Tetragonal In2BP3 from first principles

This crystal was modelled from In2AlP3 (I-4m2; itself made from InP by substitution) by replacing Al by B.

The geometry is from PBEsol (VASP, 520 eV cutoff) under symmetry constraints. Single-point runs followed with the hybrid HSE06@PBE (GPAW). Values from the machine-learned potential PET-OMat-S follow a separate relaxation.

Computing times, on virtual CPUs of a shared server
Method | k-points | One run
PBEsol (VASP) | 6×6×6 | not given
SCAN (GPAW) | 6×6×6 | 13 min on 2 CPUs
HSE06@PBE (GPAW) | 4×4×4 | 7.2 min on 2 CPUs
PET-OMat-S | n/a | under 1 s on 1 CPU
One run is the wall time to compute the 6-atom cell from scratch, at fixed geometry with those k-points, plus any analysis of its bands, orbitals and charges, which differs between methods.

The formation energy's elemental references include orthorhombic P. For the thermal conductivity, force constants were fitted to randomly displaced supercells, with k-meshes of their own, for the phonons' Boltzmann equation with three-phonon, four-phonon and isotope scattering. The crystal is perfect, ordered and at its 0 K volume, and conduction by electrons is left out. With PBEsol, half of 51 measured crystals came within a fifth and nine in ten within a factor of 1.7, not counting the softest and most anharmonic, for which no value is given. A random alloy can conduct several times less than an ordered one. A learned potential lacks long-range dipole forces, and is typically 10 to 25% from DFT.

The crystal is tetragonal (I-4m2). Its primitive cell in POSCAR format:
In2BP3
1.0
0 -3.7474 0
-3.7474 0 0
1.8737 -1.8737 -8.5688
B P In
1 3 2
Direct
0 0 0
0.25 0.25 0.5
0.5592 0.9408 0.8816
0.9408 0.5592 0.1184
0.3443 0.6557 0.3115
0.6557 0.3443 0.6885

Band gap (eV): PBEsol gives 0.19, HSE06@PBE gives 1.01
Formation energy (eV/atom): PBEsol gives 0.059, PET-OMat-S gives 0.045
Volume per atom (Å³): PBEsol gives 20.06, PET-OMat-S gives 20.69
Mean lattice thermal conductivity at 300 K (W/(m K)): PBEsol gives 11.6, PET-OMat-S gives 9.9

At 0 K, PBEsol finds no imaginary vibration at the zone centre. In PBEsol it is unstable against its elements.